Relaxed structures: CrIn2SbO8

In CrIn2SbO8, one O atom in 16 (next to 1 Cr) was replaced by F, S or Cl. All runs used one cell of 24 atoms, in which the atoms and the lattice relaxed.

CrIn2SbO8 (Cmmm), spin-polarized, relaxed in PBEsol:
{"group": "Cmmm", "cell": {"a": 6.592, "b": 6.793, "c": 6.259}, "sites": [["Cr", "2b", 0, 0.5, 0], ["In", "4k", 0, 0, 0.2442], ["O", "4g", 0.2287, 0, 0], ["O", "4h", 0.2054, 0, 0.5], ["O", "8n", 0, 0.3195, 0.2383], ["Sb", "2c", 0, 0.5, 0.5]]}

CrIn2SbO8 (Cmmm), spin-polarized, relaxed in HSE06:
{"group": "Cmmm", "cell": {"a": 6.567, "b": 6.779, "c": 6.23}, "sites": [["Cr", "2b", 0, 0.5, 0], ["In", "4k", 0, 0, 0.246], ["O", "4g", 0.2324, 0, 0], ["O", "4h", 0.2072, 0, 0.5], ["O", "8n", 0, 0.3192, 0.2409], ["Sb", "2c", 0, 0.5, 0.5]]}

F substituting for O (next to 1 Cr) in CrIn2SbO8 (Cmmm), 1 in 16, spin-polarized, relaxed in r2SCAN:
{"group": "Imm2", "cell": {"a": 6.773, "b": 12.5, "c": 6.665}, "sites": [["Cr", "2a", 0, 0, 0.5287], ["Cr", "2b", 0, 0.5, 0.499], ["F", "2a", 0, 0, 0.214], ["In", "4d", 0, 0.1278, 0.9955], ["In", "4d", 0, 0.3784, 0.9994], ["O", "2a", 0, 0, 0.789], ["O", "2b", 0, 0.5, 0.229], ["O", "2b", 0, 0.5, 0.7679], ["O", "4d", 0, 0.2505, 0.2066], ["O", "4d", 0, 0.2529, 0.7891], ["O", "8e", 0.1804, 0.1192, 0.5003], ["O", "8e", 0.1824, 0.3788, 0.4985], ["Sb", "4d", 0, 0.25, 0.4979]]}

F substituting for O (next to 1 Cr) in CrIn2SbO8 (Cmmm), 1 in 16, spin-polarized, relaxed in PBEsol:
{"group": "Imm2", "cell": {"a": 6.775, "b": 12.507, "c": 6.679}, "sites": [["Cr", "2a", 0, 0, 0.4675], ["Cr", "2b", 0, 0.5, 0.5019], ["F", "2a", 0, 0, 0.7872], ["In", "4d", 0, 0.128, 0.0025], ["In", "4d", 0, 0.3797, 0.0021], ["O", "2a", 0, 0, 0.2118], ["O", "2b", 0, 0.5, 0.2303], ["O", "2b", 0, 0.5, 0.7729], ["O", "4d", 0, 0.2513, 0.7947], ["O", "4d", 0, 0.2524, 0.2097], ["O", "8e", 0.1781, 0.1162, 0.5002], ["O", "8e", 0.183, 0.3793, 0.5014], ["Sb", "4d", 0, 0.2507, 0.5023]]}

F substituting for O (next to 1 Cr) in CrIn2SbO8 (Cmmm), 1 in 16, spin-polarized, relaxed in HSE06:
{"group": "Imm2", "cell": {"a": 6.761, "b": 12.46, "c": 6.651}, "sites": [["Cr", "2a", 0, 0, 0.528], ["Cr", "2b", 0, 0.5, 0.5005], ["F", "2a", 0, 0, 0.2141], ["In", "4d", 0, 0.1278, 0.9935], ["In", "4d", 0, 0.3777, 0.0022], ["O", "2a", 0, 0, 0.7877], ["O", "2b", 0, 0.5, 0.2321], ["O", "2b", 0, 0.5, 0.7622], ["O", "4d", 0, 0.2494, 0.2072], ["O", "4d", 0, 0.2537, 0.789], ["O", "8e", 0.1809, 0.1198, 0.5014], ["O", "8e", 0.1814, 0.3789, 0.4974], ["Sb", "4d", 0, 0.2497, 0.4981]]}

S substituting for O (next to 1 Cr) in CrIn2SbO8 (Cmmm), 1 in 16, spin-polarized, relaxed in r2SCAN:
{"group": "Imm2", "cell": {"a": 6.805, "b": 12.611, "c": 6.827}, "sites": [["Cr", "2a", 0, 0, 0.4661], ["Cr", "2b", 0, 0.5, 0.4985], ["In", "4d", 0, 0.1354, 0.0301], ["In", "4d", 0, 0.3783, 0.9865], ["O", "2a", 0, 0, 0.2131], ["O", "2b", 0, 0.5, 0.2447], ["O", "2b", 0, 0.5, 0.7763], ["O", "4d", 0, 0.2472, 0.7922], ["O", "4d", 0, 0.2635, 0.2145], ["O", "8e", 0.1804, 0.3787, 0.5126], ["O", "8e", 0.1812, 0.1238, 0.479], ["S", "2a", 0, 0, 0.7791], ["Sb", "4d", 0, 0.2513, 0.5046]]}

S substituting for O (next to 1 Cr) in CrIn2SbO8 (Cmmm), 1 in 16, spin-polarized, relaxed in PBEsol:
{"group": "Imm2", "cell": {"a": 6.813, "b": 12.605, "c": 6.826}, "sites": [["Cr", "2a", 0, 0, 0.5336], ["Cr", "2b", 0, 0.5, 0.5024], ["In", "4d", 0, 0.1347, 0.9728], ["In", "4d", 0, 0.3793, 0.0118], ["O", "2a", 0, 0, 0.7846], ["O", "2b", 0, 0.5, 0.2229], ["O", "2b", 0, 0.5, 0.757], ["O", "4d", 0, 0.2482, 0.2062], ["O", "4d", 0, 0.2626, 0.7873], ["O", "8e", 0.1795, 0.3803, 0.4877], ["O", "8e", 0.1798, 0.1219, 0.5206], ["S", "2a", 0, 0, 0.2202], ["Sb", "4d", 0, 0.2514, 0.495]]}

S substituting for O (next to 1 Cr) in CrIn2SbO8 (Cmmm), 1 in 16, spin-polarized, relaxed in HSE06:
{"group": "Imm2", "cell": {"a": 6.792, "b": 12.56, "c": 6.875}, "sites": [["Cr", "2a", 0, 0, 0.5384], ["Cr", "2b", 0, 0.5, 0.5011], ["In", "4d", 0, 0.1354, 0.967], ["In", "4d", 0, 0.3748, 0.027], ["O", "2a", 0, 0, 0.7897], ["O", "2b", 0, 0.5, 0.219], ["O", "2b", 0, 0.5, 0.7376], ["O", "4d", 0, 0.2438, 0.2117], ["O", "4d", 0, 0.2654, 0.7866], ["O", "8e", 0.18, 0.3781, 0.4839], ["O", "8e", 0.1803, 0.1235, 0.52], ["S", "2a", 0, 0, 0.2205], ["Sb", "4d", 0, 0.2512, 0.497]]}

Cl substituting for O (next to 1 Cr) in CrIn2SbO8 (Cmmm), 1 in 16, spin-polarized, relaxed in r2SCAN:
{"group": "Imm2", "cell": {"a": 6.785, "b": 12.586, "c": 6.858}, "sites": [["Cl", "2a", 0, 0, 0.2174], ["Cr", "2a", 0, 0, 0.5477], ["Cr", "2b", 0, 0.5, 0.5009], ["In", "4d", 0, 0.1374, 0.9698], ["In", "4d", 0, 0.3784, 0.0144], ["O", "2a", 0, 0, 0.7975], ["O", "2b", 0, 0.5, 0.2226], ["O", "2b", 0, 0.5, 0.7512], ["O", "4d", 0, 0.2464, 0.2073], ["O", "4d", 0, 0.2652, 0.7836], ["O", "8e", 0.1805, 0.1221, 0.5205], ["O", "8e", 0.1813, 0.3779, 0.4855], ["Sb", "4d", 0, 0.2509, 0.4943]]}

Cl substituting for O (next to 1 Cr) in CrIn2SbO8 (Cmmm), 1 in 16, spin-polarized, relaxed in PBEsol:
{"group": "Imm2", "cell": {"a": 6.789, "b": 12.59, "c": 6.843}, "sites": [["Cl", "2a", 0, 0, 0.218], ["Cr", "2a", 0, 0, 0.55], ["Cr", "2b", 0, 0.5, 0.4977], ["In", "4d", 0, 0.1375, 0.9739], ["In", "4d", 0, 0.3811, 0.0048], ["O", "2a", 0, 0, 0.7972], ["O", "2b", 0, 0.5, 0.2255], ["O", "2b", 0, 0.5, 0.7615], ["O", "4d", 0, 0.2496, 0.204], ["O", "4d", 0, 0.2627, 0.7837], ["O", "8e", 0.1783, 0.1186, 0.5188], ["O", "8e", 0.1819, 0.3785, 0.489], ["Sb", "4d", 0, 0.2516, 0.4929]]}

Cl substituting for O (next to 1 Cr) in CrIn2SbO8 (Cmmm), 1 in 16, spin-polarized, relaxed in HSE06:
{"group": "Imm2", "cell": {"a": 6.778, "b": 12.539, "c": 6.891}, "sites": [["Cl", "2a", 0, 0, 0.2172], ["Cr", "2a", 0, 0, 0.5484], ["Cr", "2b", 0, 0.5, 0.5001], ["In", "4d", 0, 0.1372, 0.9683], ["In", "4d", 0, 0.3748, 0.0274], ["O", "2a", 0, 0, 0.7951], ["O", "2b", 0, 0.5, 0.2172], ["O", "2b", 0, 0.5, 0.7343], ["O", "4d", 0, 0.2426, 0.2112], ["O", "4d", 0, 0.2669, 0.7858], ["O", "8e", 0.1801, 0.1226, 0.5215], ["O", "8e", 0.1806, 0.3774, 0.4808], ["Sb", "4d", 0, 0.2507, 0.4967]]}
